Relaxed structures: Sc6BiO12

One point defect at a time was put into Sc6BiO12: O vacancy (4-fold site); Ar interstitial. The perfect cell has 38 atoms. Its lattice was held, and the atoms relaxed.

Sc6BiO12 (R-3), relaxed in PBEsol:
{"group": "R-3", "cell": {"a": 9.376, "c": 8.718}, "sites": [["Bi", "3a", 0, 0, 0], ["O", "18f", 0.0255, 0.2125, 0.3926], ["O", "18f", 0.0256, 0.2038, 0.8795], ["Sc", "18f", 0.0325, 0.2477, 0.6411]]}

A neutral O vacancy (4-fold site) in Sc6BiO12 (R-3), 38-atom cell, relaxed in PBEsol:
37
Lattice="4.6882 2.7067 -5.8121 -4.6882 2.7067 -5.8121 0 5.4135 5.8121" pbc="T T T"
O 1.079 3.931 -8.264
O -1.923 5.283 -7.994
O 0.574 7.138 -8.037
O 1.963 5.63 -6.37
O -0.757 3.72 -6.284
Sc 1.326 3.704 -6.069
Sc 1.09 7.468 -6.003
Sc -2.376 4.853 -5.886
O -0.715 8.933 -4.925
O -2.972 3.028 -4.812
O 3.571 4.044 -4.824
O 1.149 4.033 -3.952
O 0.853 6.964 -4.03
O -1.819 5.184 -3.847
Sc 2.551 7.905 -3.178
Sc 0.783 2.121 -3.063
Sc -3.407 6.406 -3.13
Sc 3.271 4.446 -2.88
Bi 0.051 5.431 -2.871
Sc -2.55 3.029 -2.694
Sc -0.894 8.894 -2.627
O -0.635 3.722 -1.907
O -0.896 6.948 -1.848
O 1.866 5.46 -1.743
O 2.843 7.877 -1.106
O 0.556 1.626 -1.024
O -3.438 6.722 -1.035
Bi 4.625 8.001 -0.061
Sc -0.773 3.321 0.155
Sc -1.324 7.208 0.213
Sc 2.002 5.791 0.303
O -1.76 5.214 0.427
O 1.247 3.862 0.494
O 0.74 7.233 0.572
O -0.752 3.676 2.306
O 1.828 5.683 2.447
O -1.176 6.998 2.351

A neutral Ar interstitial in Sc6BiO12 (R-3), 38-atom cell, relaxed in PBEsol:
39
Lattice="4.6882 2.7067 -5.8121 -4.6882 2.7067 -5.8121 0 5.4135 5.8121" pbc="T T T"
O 0.722 7.04 -8.366
O -1.856 5.174 -8.168
O 2.029 5.595 -6.502
O -1.082 7.123 -6.391
Sc 0.991 7.301 -6.228
O -0.63 3.827 -6.063
Sc 1.65 3.647 -5.971
Sc -2.043 5.39 -6.02
O 3.655 3.984 -5.03
O -2.899 2.789 -4.922
Ar -0.555 9.304 -4.566
O 0.755 7.048 -4.164
O 1.313 4.158 -3.971
O -1.83 5.311 -3.98
O -2.383 8.047 -3.302
Sc -3.52 6.287 -3.233
Sc 2.53 7.75 -3.243
Sc 0.767 2.379 -3.078
Bi -0.017 5.529 -3.031
Sc 3.329 4.406 -2.883
Sc -2.536 2.916 -2.807
O 1.203 9.182 -2.338
O -0.654 3.793 -2.102
Sc -0.731 8.851 -2.141
O 1.808 5.726 -2.034
O -0.696 6.881 -1.618
O -3.595 6.504 -1.138
O 3.094 7.72 -1.139
O 0.744 2.125 -0.955
Sc 2.063 5.73 -0.084
Sc -0.783 3.369 0.088
Sc -1.167 7.097 0.348
O 1.117 4.098 0.455
O -1.814 5.19 0.452
O 0.968 7.237 0.686
O -0.825 3.532 2.187
O -1.114 6.94 2.408
O 0.973 5.695 2.929
Bi 0.302 5.623 5.252
